Computed properties of NaLiBa2Bi2 (P-62m)

The starting structure is that of NaBaBi (P-62m), with half of the Na replaced by Li in one ordered arrangement.

PBE: plane-wave DFT (VASP), gave the structure
HSE06@PBE: hybrid DFT (GPAW), at the PBE geometry
PET-OMat-S: machine-learned potential, relaxed for itself
r2SCAN: meta-GGA DFT (GPAW), at the PBE geometry

Computing times, on virtual CPUs of a shared server
Method | k-points | One run
PBE (VASP) | 3×3×2 | not given
r2SCAN (GPAW) | 3×3×2 | 22 min on 8 CPUs
HSE06@PBE (GPAW) | 2×2×1 | 75 s on 6 CPUs
PET-OMat-S | n/a | under 1 s on 1 CPU
One run is the wall time to compute the 18-atom cell from scratch, at fixed geometry with those k-points, plus any analysis of its bands, orbitals and charges, which differs between methods.

Spin-orbit coupling is left out of the properties listed below, though the crystal holds Bi.

Band gap (eV): PBE gives 0.38, HSE06@PBE gives 1.00, r2SCAN gives 0.91
Formation energy (eV/atom): PBE gives −0.787, PET-OMat-S gives −0.763
Volume per atom (Å³): PBE gives 36.07, PET-OMat-S gives 36.30
Bulk modulus (GPa): PET-OMat-S gives 23
Harmonic-mean electron mass (m_e): PBE gives 0.073
Harmonic-mean hole mass (m_e): PBE gives 0.14

In PBE the gap is direct; the valence edge is mainly Bi p.

At 0 K, PET-OMat-S finds a vibration that is very soft or unstable.

The crystal is hexagonal (P-62m). Its primitive cell in extended XYZ format, in Å:
18
Lattice="8.552 0 0 -4.276 7.4062 0 0 0 10.2518" pbc="T T T"
Li 6.546 0 0
Li -3.273 5.669 0
Li 1.003 1.738 0
Na 6.512 0 5.126
Na -3.256 5.64 5.126
Na 1.02 1.766 5.126
Ba 3.585 0 7.738
Ba 2.483 4.301 7.738
Ba -1.793 3.105 7.738
Ba 3.585 0 2.514
Ba 2.483 4.301 2.514
Ba -1.793 3.105 2.514
Bi 0 0 7.896
Bi 0 4.937 0
Bi 4.276 2.469 0
Bi 0 0 2.355
Bi 0 4.937 5.126
Bi 4.276 2.469 5.126